Relaxed structures: CaMg2Bi2

In CaMg2Bi2, every Bi atom was replaced by N or As. Each began in the structure of CaMg2Bi2, and the atoms and the lattice relaxed within its symmetry.

CaMg2Bi2 (P-3m1), relaxed in r2SCAN+D3(BJ) (GPAW):
{"group": "P-3m1", "cell": {"a": 4.721, "c": 7.643}, "sites": [["Bi", "2d", "1/3", "2/3", 0.2414], ["Ca", "1a", 0, 0, 0], ["Mg", "2d", "1/3", "2/3", 0.6286]]}

CaMg2Bi2 (P-3m1), relaxed in LDA (CP2K):
{"group": "P-3m1", "cell": {"a": 4.694, "c": 7.522}, "sites": [["Bi", "2d", "1/3", "2/3", 0.2351], ["Ca", "1a", 0, 0, 0], ["Mg", "2d", "1/3", "2/3", 0.6299]]}

CaMg2As2 (P-3m1), relaxed in r2SCAN+D3(BJ) (GPAW):
{"group": "P-3m1", "cell": {"a": 4.324, "c": 7.066}, "sites": [["As", "2d", "1/3", "2/3", 0.25], ["Ca", "1a", 0, 0, 0], ["Mg", "2d", "1/3", "2/3", 0.634]]}
